Relaxed structures: AuCu

A uniaxial stress strained AuCu along [001]. Positive strain is tensile. The atoms and the rest of the lattice relaxed, so that the only stress is the imposed one.

AuCu (P4/mmm), relaxed in revTPSS (VASP) (doubtful: the k-mesh, or the interpolation on it, may be too coarse):
{"group": "P4/mmm", "cell": {"a": 2.781, "c": 3.665}, "sites": [["Au", "1d", 0.5, 0.5, 0.5], ["Cu", "1a", 0, 0, 0]]}

AuCu (P4/mmm), relaxed in HSE12 (our DFT code) (doubtful: the k-mesh, or the interpolation on it, may be too coarse):
{"group": "P4/mmm", "cell": {"a": 2.794, "c": 3.799}, "sites": [["Au", "1d", 0.5, 0.5, 0.5], ["Cu", "1a", 0, 0, 0]]}

AuCu (P4/mmm), relaxed in optB88-vdW (CP2K) (doubtful: the k-mesh, or the interpolation on it, may be too coarse):
{"group": "P4/mmm", "cell": {"a": 2.838, "c": 3.751}, "sites": [["Au", "1d", 0.5, 0.5, 0.5], ["Cu", "1a", 0, 0, 0]]}

AuCu (P4/mmm), -0.8% uniaxial strain along [001], relaxed in r2SCAN (our DFT code) (doubtful):
{"group": "P4/mmm", "cell": {"a": 2.817, "c": 3.658}, "sites": [["Au", "1d", 0.5, 0.5, 0.5], ["Cu", "1a", 0, 0, 0]]}

AuCu (P4/mmm), -0.8% uniaxial strain along [001], relaxed in PBEsol (our DFT code) (doubtful: the k-mesh, or the interpolation on it, may be too coarse):
{"group": "P4/mmm", "cell": {"a": 2.792, "c": 3.641}, "sites": [["Au", "1d", 0.5, 0.5, 0.5], ["Cu", "1a", 0, 0, 0]]}

AuCu (P4/mmm), -0.8% uniaxial strain along [001], relaxed in N12 (VASP) (doubtful: the k-mesh, or the interpolation on it, may be too coarse):
{"group": "P4/mmm", "cell": {"a": 2.816, "c": 3.653}, "sites": [["Au", "1d", 0.5, 0.5, 0.5], ["Cu", "1a", 0, 0, 0]]}

AuCu (P4/mmm), -0.8% uniaxial strain along [001], relaxed in revTPSS (VASP) (doubtful: the k-mesh, or the interpolation on it, may be too coarse):
{"group": "P4/mmm", "cell": {"a": 2.789, "c": 3.636}, "sites": [["Au", "1d", 0.5, 0.5, 0.5], ["Cu", "1a", 0, 0, 0]]}

AuCu (P4/mmm), -0.8% uniaxial strain along [001], relaxed in HSE06 (our DFT code) (doubtful: the k-mesh, or the interpolation on it, may be too coarse):
{"group": "P4/mmm", "cell": {"a": 2.803, "c": 3.764}, "sites": [["Au", "1d", 0.5, 0.5, 0.5], ["Cu", "1a", 0, 0, 0]]}

AuCu (P4/mmm), -1.6% uniaxial strain along [001], relaxed in r2SCAN (our DFT code) (doubtful):
{"group": "P4/mmm", "cell": {"a": 2.828, "c": 3.628}, "sites": [["Au", "1d", 0.5, 0.5, 0.5], ["Cu", "1a", 0, 0, 0]]}

AuCu (P4/mmm), -1.6% uniaxial strain along [001], relaxed in PBEsol (our DFT code) (doubtful: the k-mesh, or the interpolation on it, may be too coarse):
{"group": "P4/mmm", "cell": {"a": 2.802, "c": 3.612}, "sites": [["Au", "1d", 0.5, 0.5, 0.5], ["Cu", "1a", 0, 0, 0]]}

AuCu (P4/mmm), -1.6% uniaxial strain along [001], relaxed in N12 (VASP) (doubtful: the k-mesh, or the interpolation on it, may be too coarse):
{"group": "P4/mmm", "cell": {"a": 2.828, "c": 3.624}, "sites": [["Au", "1d", 0.5, 0.5, 0.5], ["Cu", "1a", 0, 0, 0]]}

AuCu (P4/mmm), -1.6% uniaxial strain along [001], relaxed in revTPSS (VASP) (doubtful: the k-mesh, or the interpolation on it, may be too coarse):
{"group": "P4/mmm", "cell": {"a": 2.799, "c": 3.607}, "sites": [["Au", "1d", 0.5, 0.5, 0.5], ["Cu", "1a", 0, 0, 0]]}

AuCu (P4/mmm), -1.6% uniaxial strain along [001], relaxed in HSE06 (our DFT code) (doubtful: the k-mesh, or the interpolation on it, may be too coarse):
{"group": "P4/mmm", "cell": {"a": 2.811, "c": 3.734}, "sites": [["Au", "1d", 0.5, 0.5, 0.5], ["Cu", "1a", 0, 0, 0]]}

AuCu (P4/mmm), -2.4% uniaxial strain along [001], relaxed in r2SCAN (our DFT code) (doubtful):
{"group": "P4/mmm", "cell": {"a": 2.841, "c": 3.599}, "sites": [["Au", "1d", 0.5, 0.5, 0.5], ["Cu", "1a", 0, 0, 0]]}

AuCu (P4/mmm), -2.4% uniaxial strain along [001], relaxed in PBEsol (our DFT code) (doubtful: the k-mesh, or the interpolation on it, may be too coarse):
{"group": "P4/mmm", "cell": {"a": 2.813, "c": 3.583}, "sites": [["Au", "1d", 0.5, 0.5, 0.5], ["Cu", "1a", 0, 0, 0]]}

AuCu (P4/mmm), -2.4% uniaxial strain along [001], relaxed in N12 (VASP) (doubtful: the k-mesh, or the interpolation on it, may be too coarse):
{"group": "P4/mmm", "cell": {"a": 2.84, "c": 3.594}, "sites": [["Au", "1d", 0.5, 0.5, 0.5], ["Cu", "1a", 0, 0, 0]]}

AuCu (P4/mmm), -2.4% uniaxial strain along [001], relaxed in LDA (Quantum ESPRESSO) (doubtful: the k-mesh, or the interpolation on it, may be too coarse):
{"group": "P4/mmm", "cell": {"a": 2.79, "c": 3.526}, "sites": [["Au", "1d", 0.5, 0.5, 0.5], ["Cu", "1a", 0, 0, 0]]}

AuCu (P4/mmm), -2.4% uniaxial strain along [001], relaxed in revTPSS (VASP) (doubtful: the k-mesh, or the interpolation on it, may be too coarse):
{"group": "P4/mmm", "cell": {"a": 2.811, "c": 3.577}, "sites": [["Au", "1d", 0.5, 0.5, 0.5], ["Cu", "1a", 0, 0, 0]]}

AuCu (P4/mmm), -2.4% uniaxial strain along [001], relaxed in HSE06 (our DFT code) (doubtful: the k-mesh, or the interpolation on it, may be too coarse):
{"group": "P4/mmm", "cell": {"a": 2.821, "c": 3.704}, "sites": [["Au", "1d", 0.5, 0.5, 0.5], ["Cu", "1a", 0, 0, 0]]}

AuCu (P4/mmm), -2.4% uniaxial strain along [001], relaxed in HSE12 (our DFT code) (doubtful: the k-mesh, or the interpolation on it, may be too coarse):
{"group": "P4/mmm", "cell": {"a": 2.819, "c": 3.709}, "sites": [["Au", "1d", 0.5, 0.5, 0.5], ["Cu", "1a", 0, 0, 0]]}

AuCu (P4/mmm), -2.4% uniaxial strain along [001], relaxed in optB88-vdW (CP2K) (doubtful: the k-mesh, or the interpolation on it, may be too coarse):
{"group": "P4/mmm", "cell": {"a": 2.871, "c": 3.661}, "sites": [["Au", "1d", 0.5, 0.5, 0.5], ["Cu", "1a", 0, 0, 0]]}

AuCu (P4/mmm), -2.4% uniaxial strain along [001], other dimensions held, relaxed in r2SCAN (our DFT code) (doubtful: the k-mesh, or the interpolation on it, may be too coarse):
{"group": "P4/mmm", "cell": {"a": 2.808, "c": 3.599}, "sites": [["Au", "1d", 0.5, 0.5, 0.5], ["Cu", "1a", 0, 0, 0]]}

AuCu (P4/mmm), -2.4% uniaxial strain along [001], other dimensions held, relaxed in PBEsol (our DFT code) (doubtful: the k-mesh, or the interpolation on it, may be too coarse):
{"group": "P4/mmm", "cell": {"a": 2.783, "c": 3.583}, "sites": [["Au", "1d", 0.5, 0.5, 0.5], ["Cu", "1a", 0, 0, 0]]}

AuCu (P4/mmm), -2.4% uniaxial strain along [001], other dimensions held, relaxed in N12 (VASP) (doubtful: the k-mesh, or the interpolation on it, may be too coarse):
{"group": "P4/mmm", "cell": {"a": 2.806, "c": 3.594}, "sites": [["Au", "1d", 0.5, 0.5, 0.5], ["Cu", "1a", 0, 0, 0]]}

AuCu (P4/mmm), -2.4% uniaxial strain along [001], other dimensions held, relaxed in revTPSS (VASP) (doubtful: the k-mesh, or the interpolation on it, may be too coarse):
{"group": "P4/mmm", "cell": {"a": 2.781, "c": 3.577}, "sites": [["Au", "1d", 0.5, 0.5, 0.5], ["Cu", "1a", 0, 0, 0]]}

AuCu (P4/mmm), -2.4% uniaxial strain along [001], other dimensions held, relaxed in HSE06 (our DFT code) (doubtful: the k-mesh, or the interpolation on it, may be too coarse):
{"group": "P4/mmm", "cell": {"a": 2.795, "c": 3.704}, "sites": [["Au", "1d", 0.5, 0.5, 0.5], ["Cu", "1a", 0, 0, 0]]}
